Relaxed structures: Ta2Au

In Ta2Au, every Au atom was replaced by Cu, Zn or Ag. Each began in the structure of Ta2Au, and the atoms and the lattice relaxed within its symmetry.

Ta2Au (Fmmm), relaxed in r2SCAN (VASP):
{"group": "Fmmm", "cell": {"a": 3.672, "b": 4.303, "c": 13.375}, "sites": [["Au", "4a", 0, 0, 0], ["Ta", "8i", 0, 0, 0.3334]]}

Ta2Au (Fmmm), relaxed in PBEsol (VASP):
{"group": "Fmmm", "cell": {"a": 3.663, "b": 4.261, "c": 13.25}, "sites": [["Au", "4a", 0, 0, 0], ["Ta", "8i", 0, 0, 0.3338]]}

Ta2Cu (Fmmm), relaxed in vdW-DF-cx (SIESTA):
{"group": "Fmmm", "cell": {"a": 3.583, "b": 4.191, "c": 12.548}, "sites": [["Cu", "4a", 0, 0, 0], ["Ta", "8i", 0, 0, 0.3409]]}

Ta2Zn (Fmmm), relaxed in vdW-DF-cx (SIESTA):
{"group": "Fmmm", "cell": {"a": 3.533, "b": 4.291, "c": 13.045}, "sites": [["Ta", "8i", 0, 0, 0.3372], ["Zn", "4a", 0, 0, 0]]}

Ta2Ag (Fmmm), relaxed in r2SCAN (VASP):
{"group": "Fmmm", "cell": {"a": 3.53, "b": 4.362, "c": 13.799}, "sites": [["Ag", "4a", 0, 0, 0], ["Ta", "8i", 0, 0, 0.3309]]}

Ta2Ag (Fmmm), relaxed in vdW-DF-cx (SIESTA):
{"group": "Fmmm", "cell": {"a": 3.502, "b": 4.339, "c": 13.698}, "sites": [["Ag", "4a", 0, 0, 0], ["Ta", "8i", 0, 0, 0.3315]]}

Ta2Cu (Fmmm), held on the lattice of Ta2Au, relaxed in r2SCAN (VASP):
{"group": "Fmmm", "cell": {"a": 3.672, "b": 4.302, "c": 13.376}, "sites": [["Cu", "4a", 0, 0, 0], ["Ta", "8i", 0, 0, 0.3374]]}

Ta2Cu (Fmmm), held on the lattice of Ta2Au, relaxed in PBEsol (VASP):
{"group": "Fmmm", "cell": {"a": 3.661, "b": 4.261, "c": 13.254}, "sites": [["Cu", "4a", 0, 0, 0], ["Ta", "8i", 0, 0, 0.3378]]}

Ta2Cu (Fmmm), held on the lattice of Ta2Au, relaxed in vdW-DF-cx (SIESTA):
{"group": "Fmmm", "cell": {"a": 3.639, "b": 4.292, "c": 13.33}, "sites": [["Cu", "4a", 0, 0, 0], ["Ta", "8i", 0, 0, 0.3377]]}
